Relaxed structures: Ga3Al2N2P3

In Ga3Al2N2P3, every P atom was replaced by As or Sb. Each began in the structure of Ga3Al2N2P3, and the atoms and the lattice relaxed within its symmetry.

Ga3Al2N2P3 (R3m), relaxed in r2SCAN (our DFT code):
{"group": "R3m", "cell": {"a": 3.598, "c": 44.378}, "sites": [["Al", "3a", 0, 0, 0.2001], ["Al", "3a", 0, 0, 0.4046], ["Ga", "3a", 0, 0, 0.6076], ["Ga", "3a", 0, 0, 0.7931], ["Ga", "3a", 0, 0, 0.9974], ["N", "3a", 0, 0, 0.447], ["N", "3a", 0, 0, 0.6514], ["P", "3a", 0, 0, 0.05], ["P", "3a", 0, 0, 0.253], ["P", "3a", 0, 0, 0.8458]]}

Ga3Al2N2P3 (R3m), relaxed in PBEsol (our DFT code):
{"group": "R3m", "cell": {"a": 3.586, "c": 44.464}, "sites": [["Al", "3a", 0, 0, 0.5952], ["Al", "3a", 0, 0, 0.7998], ["Ga", "3a", 0, 0, 0.0027], ["Ga", "3a", 0, 0, 0.2071], ["Ga", "3a", 0, 0, 0.3922], ["N", "3a", 0, 0, 0.3485], ["N", "3a", 0, 0, 0.5528], ["P", "3a", 0, 0, 0.1544], ["P", "3a", 0, 0, 0.747], ["P", "3a", 0, 0, 0.9502]]}

Ga3Al2N2P3 (R3m), relaxed in r2SCAN-L (VASP):
{"group": "R3m", "cell": {"a": 3.602, "c": 44.33}, "sites": [["Al", "3a", 0, 0, 0.2], ["Al", "3a", 0, 0, 0.4046], ["Ga", "3a", 0, 0, 0.6073], ["Ga", "3a", 0, 0, 0.7932], ["Ga", "3a", 0, 0, 0.9975], ["N", "3a", 0, 0, 0.4471], ["N", "3a", 0, 0, 0.6514], ["P", "3a", 0, 0, 0.0502], ["P", "3a", 0, 0, 0.2528], ["P", "3a", 0, 0, 0.846]]}

Ga3Al2N2P3 (R3m), relaxed in HSE06 (our DFT code):
{"group": "R3m", "cell": {"a": 3.594, "c": 44.43}, "sites": [["Al", "3a", 0, 0, 0.5953], ["Al", "3a", 0, 0, 0.7999], ["Ga", "3a", 0, 0, 0.0027], ["Ga", "3a", 0, 0, 0.207], ["Ga", "3a", 0, 0, 0.3924], ["N", "3a", 0, 0, 0.3486], ["N", "3a", 0, 0, 0.5529], ["P", "3a", 0, 0, 0.1543], ["P", "3a", 0, 0, 0.7471], ["P", "3a", 0, 0, 0.95]]}

Ga3Al2N2P3 (R3m), relaxed in HSE12s (our DFT code):
{"group": "R3m", "cell": {"a": 3.584, "c": 44.349}, "sites": [["Al", "3a", 0, 0, 0.5952], ["Al", "3a", 0, 0, 0.7999], ["Ga", "3a", 0, 0, 0.0027], ["Ga", "3a", 0, 0, 0.2071], ["Ga", "3a", 0, 0, 0.3923], ["N", "3a", 0, 0, 0.3485], ["N", "3a", 0, 0, 0.553], ["P", "3a", 0, 0, 0.1543], ["P", "3a", 0, 0, 0.7471], ["P", "3a", 0, 0, 0.95]]}

Ga3Al2N2As3 (R3m), relaxed in r2SCAN (our DFT code):
{"group": "R3m", "cell": {"a": 3.691, "c": 45.619}, "sites": [["Al", "3a", 0, 0, 0.5944], ["Al", "3a", 0, 0, 0.8001], ["As", "3a", 0, 0, 0.155], ["As", "3a", 0, 0, 0.7467], ["As", "3a", 0, 0, 0.9501], ["Ga", "3a", 0, 0, 0.0031], ["Ga", "3a", 0, 0, 0.2083], ["Ga", "3a", 0, 0, 0.3907], ["N", "3a", 0, 0, 0.3483], ["N", "3a", 0, 0, 0.5533]]}

Ga3Al2N2As3 (R3m), relaxed in PBEsol (our DFT code):
{"group": "R3m", "cell": {"a": 3.675, "c": 45.81}, "sites": [["Al", "3a", 0, 0, 0.2001], ["Al", "3a", 0, 0, 0.4059], ["As", "3a", 0, 0, 0.0496], ["As", "3a", 0, 0, 0.2533], ["As", "3a", 0, 0, 0.8447], ["Ga", "3a", 0, 0, 0.6096], ["Ga", "3a", 0, 0, 0.7915], ["Ga", "3a", 0, 0, 0.9966], ["N", "3a", 0, 0, 0.4469], ["N", "3a", 0, 0, 0.6518]]}

Ga3Al2N2As3 (R3m), relaxed in HSE06 (our DFT code):
{"group": "R3m", "cell": {"a": 3.689, "c": 45.648}, "sites": [["Al", "3a", 0, 0, 0.2], ["Al", "3a", 0, 0, 0.4056], ["As", "3a", 0, 0, 0.05], ["As", "3a", 0, 0, 0.2533], ["As", "3a", 0, 0, 0.8449], ["Ga", "3a", 0, 0, 0.6093], ["Ga", "3a", 0, 0, 0.7916], ["Ga", "3a", 0, 0, 0.997], ["N", "3a", 0, 0, 0.4466], ["N", "3a", 0, 0, 0.6517]]}

Ga3Al2N2As3 (R3m), relaxed in HSE12s (our DFT code):
{"group": "R3m", "cell": {"a": 3.679, "c": 45.562}, "sites": [["Al", "3a", 0, 0, 0.5944], ["Al", "3a", 0, 0, 0.8], ["As", "3a", 0, 0, 0.1551], ["As", "3a", 0, 0, 0.7467], ["As", "3a", 0, 0, 0.95], ["Ga", "3a", 0, 0, 0.0031], ["Ga", "3a", 0, 0, 0.2084], ["Ga", "3a", 0, 0, 0.3906], ["N", "3a", 0, 0, 0.3483], ["N", "3a", 0, 0, 0.5534]]}

Ga3Al2N2Sb3 (R3m), unstable to distortion according to a learned potential, relaxed in r2SCAN (our DFT code):
{"group": "R3m", "cell": {"a": 3.888, "c": 49.251}, "sites": [["Al", "3a", 0, 0, 0.5916], ["Al", "3a", 0, 0, 0.7991], ["Ga", "3a", 0, 0, 0.0051], ["Ga", "3a", 0, 0, 0.2113], ["Ga", "3a", 0, 0, 0.387], ["N", "3a", 0, 0, 0.3482], ["N", "3a", 0, 0, 0.5539], ["Sb", "3a", 0, 0, 0.1571], ["Sb", "3a", 0, 0, 0.7456], ["Sb", "3a", 0, 0, 0.9511]]}

Ga3Al2N2Sb3 (R3m), unstable to distortion according to a learned potential, relaxed in PBEsol (our DFT code):
{"group": "R3m", "cell": {"a": 3.833, "c": 49.733}, "sites": [["Al", "3a", 0, 0, 0.591], ["Al", "3a", 0, 0, 0.7986], ["Ga", "3a", 0, 0, 0.0054], ["Ga", "3a", 0, 0, 0.2122], ["Ga", "3a", 0, 0, 0.3862], ["N", "3a", 0, 0, 0.3478], ["N", "3a", 0, 0, 0.5536], ["Sb", "3a", 0, 0, 0.1579], ["Sb", "3a", 0, 0, 0.7455], ["Sb", "3a", 0, 0, 0.9516]]}

Ga3Al2N2Sb3 (R3m), unstable to distortion according to a learned potential, relaxed in r2SCAN-L (VASP):
{"group": "R3m", "cell": {"a": 3.901, "c": 49.253}, "sites": [["Al", "3a", 0, 0, 0.5916], ["Al", "3a", 0, 0, 0.7992], ["Ga", "3a", 0, 0, 0.0051], ["Ga", "3a", 0, 0, 0.2114], ["Ga", "3a", 0, 0, 0.3872], ["N", "3a", 0, 0, 0.3482], ["N", "3a", 0, 0, 0.5539], ["Sb", "3a", 0, 0, 0.1569], ["Sb", "3a", 0, 0, 0.7456], ["Sb", "3a", 0, 0, 0.9509]]}

Ga3Al2N2Sb3 (R3m), unstable to distortion according to a learned potential, relaxed in HSE06 (our DFT code):
{"group": "R3m", "cell": {"a": 3.88, "c": 49.182}, "sites": [["Al", "3a", 0, 0, 0.5916], ["Al", "3a", 0, 0, 0.7993], ["Ga", "3a", 0, 0, 0.005], ["Ga", "3a", 0, 0, 0.2112], ["Ga", "3a", 0, 0, 0.3871], ["N", "3a", 0, 0, 0.3482], ["N", "3a", 0, 0, 0.5539], ["Sb", "3a", 0, 0, 0.157], ["Sb", "3a", 0, 0, 0.7458], ["Sb", "3a", 0, 0, 0.951]]}

Ga3Al2N2Sb3 (R3m), unstable to distortion according to a learned potential, relaxed in HSE12s (our DFT code):
{"group": "R3m", "cell": {"a": 3.87, "c": 49.1}, "sites": [["Al", "3a", 0, 0, 0.2007], ["Al", "3a", 0, 0, 0.4085], ["Ga", "3a", 0, 0, 0.613], ["Ga", "3a", 0, 0, 0.7887], ["Ga", "3a", 0, 0, 0.995], ["N", "3a", 0, 0, 0.4461], ["N", "3a", 0, 0, 0.6518], ["Sb", "3a", 0, 0, 0.049], ["Sb", "3a", 0, 0, 0.2542], ["Sb", "3a", 0, 0, 0.8429]]}

Ga3Al2N2As3 (R3m), held on the lattice of Ga3Al2N2P3, relaxed in r2SCAN (our DFT code):
{"group": "R3m", "cell": {"a": 3.598, "c": 44.383}, "sites": [["Al", "3a", 0, 0, 0.2], ["Al", "3a", 0, 0, 0.4057], ["As", "3a", 0, 0, 0.0496], ["As", "3a", 0, 0, 0.2531], ["As", "3a", 0, 0, 0.8446], ["Ga", "3a", 0, 0, 0.6093], ["Ga", "3a", 0, 0, 0.7915], ["Ga", "3a", 0, 0, 0.9966], ["N", "3a", 0, 0, 0.4473], ["N", "3a", 0, 0, 0.6523]]}

Ga3Al2N2As3 (R3m), held on the lattice of Ga3Al2N2P3, relaxed in PBEsol (our DFT code):
{"group": "R3m", "cell": {"a": 3.587, "c": 44.445}, "sites": [["Al", "3a", 0, 0, 0.594], ["Al", "3a", 0, 0, 0.7999], ["As", "3a", 0, 0, 0.1557], ["As", "3a", 0, 0, 0.7469], ["As", "3a", 0, 0, 0.9507], ["Ga", "3a", 0, 0, 0.0037], ["Ga", "3a", 0, 0, 0.2089], ["Ga", "3a", 0, 0, 0.3903], ["N", "3a", 0, 0, 0.3475], ["N", "3a", 0, 0, 0.5525]]}

Ga3Al2N2As3 (R3m), held on the lattice of Ga3Al2N2P3, relaxed in HSE06 (our DFT code):
{"group": "R3m", "cell": {"a": 3.594, "c": 44.432}, "sites": [["Al", "3a", 0, 0, 0.5944], ["Al", "3a", 0, 0, 0.8], ["As", "3a", 0, 0, 0.1555], ["As", "3a", 0, 0, 0.7469], ["As", "3a", 0, 0, 0.9503], ["Ga", "3a", 0, 0, 0.0033], ["Ga", "3a", 0, 0, 0.2086], ["Ga", "3a", 0, 0, 0.3906], ["N", "3a", 0, 0, 0.3477], ["N", "3a", 0, 0, 0.5528]]}

Ga3Al2N2As3 (R3m), held on the lattice of Ga3Al2N2P3, relaxed in HSE12s (our DFT code):
{"group": "R3m", "cell": {"a": 3.584, "c": 44.35}, "sites": [["Al", "3a", 0, 0, 0.2001], ["Al", "3a", 0, 0, 0.4057], ["As", "3a", 0, 0, 0.0497], ["As", "3a", 0, 0, 0.2531], ["As", "3a", 0, 0, 0.8445], ["Ga", "3a", 0, 0, 0.6095], ["Ga", "3a", 0, 0, 0.7914], ["Ga", "3a", 0, 0, 0.9967], ["N", "3a", 0, 0, 0.4471], ["N", "3a", 0, 0, 0.6523]]}
